Relaxed structures: MnSi

A uniaxial stress strained MnSi along [001]. Positive strain is tensile. The atoms and the rest of the lattice relaxed, so that the only stress is the imposed one.

MnSi (P213), +0.5% uniaxial strain along [001], spin-polarized, relaxed in PBEsol (GPAW):
{"group": "P2_12_12_1", "cell": {"a": 4.478, "b": 4.478, "c": 4.506}, "sites": [["Mn", "4a", 0.1369, 0.8626, 0.3631], ["Si", "4a", 0.1545, 0.6551, 0.8451]]}

MnSi (P213), +1% uniaxial strain along [001], spin-polarized, relaxed in PBEsol (GPAW):
{"group": "P2_12_12_1", "cell": {"a": 4.473, "b": 4.474, "c": 4.528}, "sites": [["Mn", "4a", 0.1367, 0.8624, 0.3634], ["Si", "4a", 0.1543, 0.6553, 0.8451]]}

MnSi (P213), +1.5% uniaxial strain along [001], spin-polarized, relaxed in PBEsol (GPAW):
{"group": "P2_12_12_1", "cell": {"a": 4.468, "b": 4.469, "c": 4.551}, "sites": [["Mn", "4a", 0.1365, 0.8622, 0.3637], ["Si", "4a", 0.154, 0.6556, 0.8449]]}

MnSi (P213), +1.5% uniaxial strain along [001], other dimensions held, spin-polarized, relaxed in PBEsol (GPAW):
{"group": "P2_12_12_1", "cell": {"a": 4.483, "b": 4.483, "c": 4.551}, "sites": [["Mn", "4a", 0.1364, 0.8625, 0.3638], ["Si", "4a", 0.1543, 0.6555, 0.8448]]}
